Relaxed structures: BaS2

The amount of As in BaS2 was varied, by putting it in place of one S atom in cells of 24 and 6 atoms. In each cell the atoms and the lattice relaxed.

As substituting for S in BaS2 (C2/c), 6.25% As, spin-polarized, relaxed in PBE:
24
Lattice="-5.1136 -0.0053 -8.0912 0.0074 -9.6041 -0.0111 -4.2496 4.8145 8.0757" pbc="T T T"
Ba -6.178 -4.096 -6.034
As -3.887 -0.585 -4.357
S -3.984 -5.474 -4.204
S -5.805 -6.529 -3.877
S -5.811 -1.664 -3.883
Ba -3.6 -7.807 -1.98
Ba -3.61 -3.038 -2.031
S -1.382 -6.458 -0.175
S -6.097 -4.108 -0.198
S -6.09 0.648 -0.191
S -1.444 -1.706 -0.133
S -7.941 -3.086 0.11
S -3.224 -5.449 0.159
S -3.296 -0.688 0.162
S -7.913 1.692 0.171
Ba -5.634 3.018 1.943
Ba -5.779 -1.784 2.027
Ba -1.131 0.729 1.959
S -3.617 -3.129 3.9
S -3.54 1.707 3.892
S -5.442 -4.245 4.227
S -5.382 0.679 4.186
Ba -3.173 -0.679 6.031
Ba -3.197 -5.482 6.071

As substituting for S in BaS2 (C2/c), 25% As, spin-polarized, relaxed in PBE:
6
Lattice="0.0177 -4.8891 -0.0103 4.5955 2.4276 0.0089 0.4092 2.4612 8.3402" pbc="T T T"
S 1.424 -3.131 0.151
Ba 3.589 -1.785 2.008
As 1.177 -0.675 4.082
S 3.798 0.646 4.242
Ba 1.45 1.799 6.343
S 3.628 3.146 8.191
